Relaxed structures: Sr2Cu2ZnO2S2

The amount of Cl in Sr2Cu2ZnO2S2 was varied, by putting it in place of one S atom in cells of 45 and 18 atoms. In each cell the atoms and the lattice relaxed.

Sr2Cu2ZnO2S2 (I4/mmm), relaxed in r2SCAN (our DFT code):
{"group": "I4/mmm", "cell": {"a": 3.99, "c": 17.771}, "sites": [["Cu", "4d", 0, 0.5, 0.25], ["O", "4c", 0, 0.5, 0], ["S", "4e", 0, 0, 0.1737], ["Sr", "4e", 0, 0, 0.4081], ["Zn", "2a", 0, 0, 0]]}

Sr2Cu2ZnO2S2 (I4/mmm), relaxed in LDA (GPAW):
{"group": "I4/mmm", "cell": {"a": 3.921, "c": 17.262}, "sites": [["Cu", "4d", 0, 0.5, 0.25], ["O", "4c", 0, 0.5, 0], ["S", "4e", 0, 0, 0.1733], ["Sr", "4e", 0, 0, 0.4071], ["Zn", "2a", 0, 0, 0]]}

Sr2Cu2ZnO2S2 (I4/mmm), relaxed in vdW-DF2 (VASP):
{"group": "I4/mmm", "cell": {"a": 4.123, "c": 18.476}, "sites": [["Cu", "4d", 0, 0.5, 0.25], ["O", "4c", 0, 0.5, 0], ["S", "4e", 0, 0, 0.1713], ["Sr", "4e", 0, 0, 0.4092], ["Zn", "2a", 0, 0, 0]]}

Sr2Cu2ZnO2S2 (I4/mmm), relaxed in r2SCAN+D4 (our DFT code):
{"group": "I4/mmm", "cell": {"a": 3.98, "c": 17.653}, "sites": [["Cu", "4d", 0, 0.5, 0.25], ["O", "4c", 0, 0.5, 0], ["S", "4e", 0, 0, 0.1735], ["Sr", "4e", 0, 0, 0.4079], ["Zn", "2a", 0, 0, 0]]}

Cl substituting for S in Sr2Cu2ZnO2S2 (I4/mmm), 10% Cl, relaxed in r2SCAN (our DFT code):
{"group": "I4", "cell": {"a": 8.973, "c": 18.424}, "sites": [["Cl", "2a", 0, 0, 0.0459], ["Cu", "4b", 0, 0.5, 0.4298], ["Cu", "8c", 0.0396, 0.2156, 0.4424], ["Cu", "8c", 0.1602, 0.2704, 0.9429], ["O", "4b", 0, 0.5, 0.2024], ["O", "8c", 0.0998, 0.1999, 0.1997], ["O", "8c", 0.0999, 0.1994, 0.7037], ["S", "2a", 0, 0, 0.3754], ["S", "8c", 0.0947, 0.6995, 0.5441], ["S", "8c", 0.0958, 0.7089, 0.8833], ["Sr", "2a", 0, 0, 0.6124], ["Sr", "2a", 0, 0, 0.7929], ["Sr", "8c", 0.1002, 0.699, 0.1079], ["Sr", "8c", 0.1004, 0.7003, 0.2842], ["Zn", "2a", 0, 0, 0.1971], ["Zn", "8c", 0.0995, 0.7007, 0.6948]]}

Cl substituting for S in Sr2Cu2ZnO2S2 (I4/mmm), 10% Cl, relaxed in PBEsol (our DFT code):
{"group": "I4", "cell": {"a": 8.918, "c": 18.037}, "sites": [["Cl", "2a", 0, 0, 0.0429], ["Cu", "4b", 0, 0.5, 0.441], ["Cu", "8c", 0.0471, 0.2147, 0.4421], ["Cu", "8c", 0.1537, 0.2656, 0.9417], ["O", "4b", 0, 0.5, 0.2021], ["O", "8c", 0.1, 0.1998, 0.1992], ["O", "8c", 0.1001, 0.1992, 0.7033], ["S", "2a", 0, 0, 0.3753], ["S", "8c", 0.0931, 0.6983, 0.5425], ["S", "8c", 0.0939, 0.7064, 0.8838], ["Sr", "2a", 0, 0, 0.6109], ["Sr", "2a", 0, 0, 0.7941], ["Sr", "8c", 0.0997, 0.6994, 0.285], ["Sr", "8c", 0.1003, 0.7, 0.1066], ["Zn", "2a", 0, 0, 0.1978], ["Zn", "8c", 0.0993, 0.7008, 0.6941]]}

Cl substituting for S in Sr2Cu2ZnO2S2 (I4/mmm), 10% Cl, relaxed in vdW-DF2 (VASP):
{"group": "I4", "cell": {"a": 9.326, "c": 19.471}, "sites": [["Cl", "2a", 0, 0, 0.0492], ["Cu", "4b", 0, 0.5, 0.4121], ["Cu", "8c", 0.0108, 0.2015, 0.4509], ["Cu", "8c", 0.2099, 0.2439, 0.9505], ["O", "4b", 0, 0.5, 0.2011], ["O", "8c", 0.0993, 0.1999, 0.2007], ["O", "8c", 0.0993, 0.2003, 0.7022], ["S", "2a", 0, 0, 0.3718], ["S", "8c", 0.0999, 0.7048, 0.8679], ["S", "8c", 0.1071, 0.6926, 0.5424], ["Sr", "2a", 0, 0, 0.6177], ["Sr", "2a", 0, 0, 0.7921], ["Sr", "8c", 0.0994, 0.698, 0.1124], ["Sr", "8c", 0.102, 0.7024, 0.2832], ["Zn", "2a", 0, 0, 0.199], ["Zn", "8c", 0.1003, 0.7004, 0.7009]]}

Cl substituting for S in Sr2Cu2ZnO2S2 (I4/mmm), 10% Cl, relaxed in r2SCAN+D4 (our DFT code):
{"group": "I4", "cell": {"a": 8.945, "c": 18.268}, "sites": [["Cl", "2a", 0, 0, 0.0438], ["Cu", "4b", 0, 0.5, 0.4328], ["Cu", "8c", 0.0411, 0.2152, 0.4422], ["Cu", "8c", 0.1574, 0.2684, 0.9425], ["O", "4b", 0, 0.5, 0.2025], ["O", "8c", 0.0998, 0.1998, 0.1996], ["O", "8c", 0.1, 0.1993, 0.7037], ["S", "2a", 0, 0, 0.3746], ["S", "8c", 0.0945, 0.6991, 0.5437], ["S", "8c", 0.0954, 0.7082, 0.8829], ["Sr", "2a", 0, 0, 0.6122], ["Sr", "2a", 0, 0, 0.7937], ["Sr", "8c", 0.1002, 0.6994, 0.1076], ["Sr", "8c", 0.1003, 0.6999, 0.2847], ["Zn", "2a", 0, 0, 0.1978], ["Zn", "8c", 0.0994, 0.7007, 0.6949]]}

Cl substituting for S in Sr2Cu2ZnO2S2 (I4/mmm), 10% Cl, relaxed in HSE06 (our DFT code):
{"group": "I4", "cell": {"a": 9.011, "c": 18.241}, "sites": [["Cl", "2a", 0, 0, 0.042], ["Cu", "4b", 0, 0.5, 0.4515], ["Cu", "8c", 0.0722, 0.208, 0.447], ["Cu", "8c", 0.1326, 0.2487, 0.9387], ["O", "4b", 0, 0.5, 0.201], ["O", "8c", 0.0998, 0.2004, 0.7012], ["O", "8c", 0.1004, 0.1996, 0.1999], ["S", "2a", 0, 0, 0.374], ["S", "8c", 0.0964, 0.7032, 0.878], ["S", "8c", 0.0983, 0.6996, 0.5355], ["Sr", "2a", 0, 0, 0.6116], ["Sr", "2a", 0, 0, 0.792], ["Sr", "8c", 0.0977, 0.6998, 0.2863], ["Sr", "8c", 0.1006, 0.6982, 0.1096], ["Zn", "2a", 0, 0, 0.2008], ["Zn", "8c", 0.1002, 0.701, 0.6976]]}

Cl substituting for S in Sr2Cu2ZnO2S2 (I4/mmm), 25% Cl, relaxed in r2SCAN (our DFT code):
18
Lattice="3.9925 3.9925 0 3.9923 -3.9923 0 1.9962 1.9962 -9.3153" pbc="T T T"
Sr 3.992 0 -7.699
Sr 3.992 3.992 -7.717
Cl 1.996 1.996 -6.733
S 5.989 1.996 -5.97
Cu 3.919 -2.002 -4.427
Cu 1.991 -0.073 -4.427
Cu 5.994 0.073 -4.427
Cu 4.066 2.002 -4.427
S 3.992 0 -3.193
S 3.992 3.992 -3.174
Sr 1.996 1.996 -1.691
Sr 5.989 1.996 -1.645
Zn 3.992 0 -0.111
Zn 3.992 3.992 -0.074
O 3.992 -1.985 -0.044
O 2.007 0 -0.044
O 5.978 0 -0.044
O 3.993 1.986 -0.044

Cl substituting for S in Sr2Cu2ZnO2S2 (I4/mmm), 25% Cl, relaxed in PBEsol (our DFT code):
18
Lattice="3.9772 3.9772 0 3.9757 -3.9757 0 1.9886 1.9886 -9.0964" pbc="T T T"
Sr 3.976 0.001 -7.484
Sr 3.977 3.977 -7.505
Cl 1.989 1.989 -6.491
S 5.965 1.989 -5.87
Cu 5.97 0.116 -4.345
Cu 4.091 1.994 -4.345
Cu 7.839 1.985 -4.345
Cu 5.96 3.863 -4.345
S 3.976 0.001 -3.146
S 3.977 3.977 -3.126
Sr 1.989 1.989 -1.665
Sr 5.965 1.989 -1.609
Zn 3.976 0.001 -0.093
Zn 3.977 3.977 -0.077
O 3.977 -1.979 -0.033
O 1.997 0.001 -0.033
O 5.956 0.001 -0.033
O 3.976 1.98 -0.033

Cl substituting for S in Sr2Cu2ZnO2S2 (I4/mmm), 25% Cl, relaxed in LDA (GPAW):
18
Lattice="3.9257 3.9257 0 3.9249 -3.9249 0 1.9629 1.9629 -8.9602" pbc="T T T"
Sr 3.925 0 -7.361
Sr 3.926 3.926 -7.376
Cl 1.963 1.963 -6.379
S 5.888 1.963 -5.788
Cu 5.892 0.088 -4.297
Cu 4.013 1.967 -4.297
Cu 7.763 1.96 -4.297
Cu 5.885 3.838 -4.297
S 3.925 0 -3.087
S 3.926 3.926 -3.076
Sr 1.963 1.963 -1.645
Sr 5.888 1.963 -1.598
Zn 3.925 0 -0.083
Zn 3.926 3.926 -0.071
O 3.926 -1.954 -0.027
O 1.971 0.001 -0.027
O 5.88 0 -0.027
O 3.925 1.955 -0.027

Cl substituting for S in Sr2Cu2ZnO2S2 (I4/mmm), 25% Cl, relaxed in vdW-DF2 (VASP):
18
Lattice="4.1255 4.1255 0 4.1254 -4.1254 0 2.0627 2.0627 -9.7072" pbc="T T T"
Sr 4.125 0 -8.051
Sr 4.125 4.125 -8.038
Cl 2.063 2.063 -7.091
S 6.188 2.063 -6.264
Cu 4.267 -2.066 -4.597
Cu 6.192 -0.141 -4.597
Cu 2.059 0.141 -4.597
Cu 3.984 2.067 -4.597
S 4.125 0 -3.298
S 4.125 4.125 -3.267
Sr 2.063 2.063 -1.693
Sr 6.188 2.063 -1.72
O 4.124 -2.052 -0.061
O 2.074 -0.002 -0.061
Zn 4.125 0 -0.081
O 6.177 0.002 -0.061
O 4.127 2.052 -0.061
Zn 4.125 4.125 -0.107

Cl substituting for S in Sr2Cu2ZnO2S2 (I4/mmm), 25% Cl, relaxed in r2SCAN+D4 (our DFT code):
18
Lattice="3.9803 3.9803 0 3.98 -3.98 0 1.9902 1.9902 -9.2366" pbc="T T T"
Sr 3.98 0 -7.624
Sr 3.98 3.98 -7.639
Cl 1.99 1.99 -6.662
S 5.97 1.99 -5.925
Cu 3.927 -1.996 -4.399
Cu 1.984 -0.053 -4.399
Cu 5.976 0.053 -4.399
Cu 4.033 1.996 -4.399
S 3.98 0 -3.164
S 3.98 3.98 -3.143
Sr 1.99 1.99 -1.678
Sr 5.97 1.99 -1.64
Zn 3.98 0 -0.106
Zn 3.98 3.98 -0.079
O 3.98 -1.98 -0.041
O 2 0 -0.041
O 5.96 0.001 -0.041
O 3.981 1.98 -0.041

Cl substituting for S in Sr2Cu2ZnO2S2 (I4/mmm), 25% Cl, relaxed in HSE06 (our DFT code):
18
Lattice="4.0083 4.0083 0 4.0086 -4.0086 0 2.0042 2.0042 -9.3635" pbc="T T T"
Sr 4.008 0 -7.763
Sr 4.008 4.008 -7.786
Cl 2.004 2.004 -6.776
S 6.013 2.004 -5.996
Cu 3.928 -2.008 -4.452
Cu 2.001 -0.08 -4.452
Cu 6.016 0.08 -4.452
Cu 4.088 2.008 -4.452
S 4.008 0 -3.167
S 4.008 4.008 -3.155
Sr 2.004 2.004 -1.694
Sr 6.013 2.004 -1.642
Zn 4.008 0 -0.135
Zn 4.008 4.008 -0.078
O 4.008 -1.993 -0.046
O 2.016 -0.001 -0.046
O 6.001 0.001 -0.046
O 4.009 1.993 -0.046
